Relaxed structures: IrCuAs2I2

Hydrostatic pressure was applied to IrCuAs2I2. The atoms and the lattice relaxed at each pressure.

IrCuAs2I2 (P21/c), at 2 GPa, relaxed in PBE+D3(BJ) (GPAW):
{"group": "P2_1/c", "cell": {"a": 6.309, "b": 6.276, "c": 6.322, "beta": 90.05}, "sites": [["As", "4e", 0.3969, 0.6258, 0.6234], ["Cu", "2a", 0, 0, 0], ["I", "4e", 0.1483, 0.1396, 0.6563], ["Ir", "2d", 0.5, 0, 0.5]]}

IrCuAs2I2 (P21/c), at 4 GPa, relaxed in PBE+D3(BJ) (GPAW):
{"group": "P2_1/c", "cell": {"a": 6.23, "b": 6.244, "c": 6.292, "beta": 90.55}, "sites": [["As", "4e", 0.3948, 0.6257, 0.6226], ["Cu", "2a", 0, 0, 0], ["I", "4e", 0.1473, 0.1405, 0.6567], ["Ir", "2d", 0.5, 0, 0.5]]}

IrCuAs2I2 (P21/c), at 8 GPa, relaxed in PBE+D3(BJ) (GPAW):
{"group": "P2_1/c", "cell": {"a": 6.113, "b": 6.185, "c": 6.239, "beta": 91.21}, "sites": [["As", "4e", 0.3922, 0.6255, 0.6215], ["Cu", "2a", 0, 0, 0], ["I", "4e", 0.1454, 0.1416, 0.6572], ["Ir", "2d", 0.5, 0, 0.5]]}
